Na2TiF6 (P-31m)

This crystal was modelled from Li2TiF6 (P-31m) by replacing Li by Na.

Method
Structure relaxed by r2SCAN in our DFT code. Also run on that structure: G0W0@HSE06 (VASP) and RPA@r2SCAN (VASP). Relaxed separately: PBEsol (our DFT code).

Computing times, on virtual CPUs of a shared Intel Xeon server
Method | k-points | One run
r2SCAN (our DFT code) | 6×6×6 | 50 s on 1 CPU
PBEsol (our DFT code) | 6×6×6 | 38 s on 1 CPU
mBEEF (VASP) | 6×6×6 | not given
r2SCAN+D3(BJ)-ATM (our DFT code) | 6×6×6 | 23 s on 1 CPU
HSE06 (Quantum ESPRESSO) | 4×4×3 | not given
DSH (VASP) | 4×4×3 | not given
G0W0@HSE06 (VASP) | 4×4×4 | not given
evGW@r2SCAN (VASP) | 4×4×4 | not given
RPA@r2SCAN (VASP) | n/a | not given
G0W0+BSE (VASP) | 4×4×4 | not given
One run is the wall time to compute the 9-atom cell from scratch, at fixed geometry with those k-points, plus any analysis of its bands, orbitals and charges, which differs between methods. One run of DSH (VASP) leaves out the run for its permittivity. The time of a method with +BSE in its name includes its semilocal bands and screening, but not the run whose gap it borrows. The RPA's time for a cell covers about twenty starts of its program, on the primitive cell and several k-meshes, which count as one run.

The G0W0@HSE06 gap is rough, as its basis and k-mesh aren't fully converged. The RPA's numerical error is about 5 meV per atom in a crystal with a clear gap and 15 in one without, or at times three times that, so it doesn't resolve smaller differences.

Structure
data_Na2TiF6
_symmetry_space_group_name_H-M 'P-31m'
_symmetry_Int_Tables_number 162
_cell_length_a 5.353
_cell_length_b 5.353
_cell_length_c 4.619
_cell_angle_alpha 90
_cell_angle_beta 90
_cell_angle_gamma 120
loop_
_atom_site_label
_atom_site_fract_x
_atom_site_fract_y
_atom_site_fract_z
Na1 0.3333 0.6667 0
F1 0 0.2879 0.2677
Ti1 0 0 0.5

Na has 6 F at 2.28 Å; Ti has 6 F at 1.88 Å.

Properties
Band gap (eV): r2SCAN gives 5.50, G0W0@HSE06 gives 10.32, PBEsol gives 5.02
Formation energy (eV/atom): r2SCAN gives −3.455, PBEsol gives −3.198, RPA@r2SCAN gives −3.322
Volume per atom (Å³): r2SCAN gives 12.74, PBEsol gives 13.00
Mean static permittivity: r2SCAN gives 6.0, PBEsol gives 6.7
Bulk modulus (GPa): PBEsol gives 44
Mean electronic permittivity: r2SCAN gives 2.16, PBEsol gives 2.24

In r2SCAN the gap is nearly direct; the valence edge is mainly F p; the conduction edge is mainly Ti d. evGW@r2SCAN tends to overestimate gaps. The self-consistent evGW@r2SCAN in the program VASP gives a band gap of 12.06 eV. Excitons were added by the Bethe-Salpeter equation (G0W0+BSE, in VASP), on PBEsol bands moved rigidly to the gap of G0W0@HSE06. In tests, such excitons' binding energies lay up to 35% above those of published calculations. The ions are held still. In a polar crystal their screening weakens the real binding, at times severalfold if it is well under 1 eV. The equation's k-mesh and limited bands can put its refractive index 5% off, or 10% near the absorption edge. Too narrow a borrowed gap puts the excitons too low by as much, and an index too high. In G0W0+BSE, the lowest direct exciton's binding energy is 3.86 eV, the lowest bright exciton's energy is 7.24 eV and the mean refractive index at 589 nm is 1.46. The binding energy counts from the smallest direct gap, and that exciton is dark or weak.

Stability
At 0 K, r2SCAN finds no imaginary vibration at the zone centre.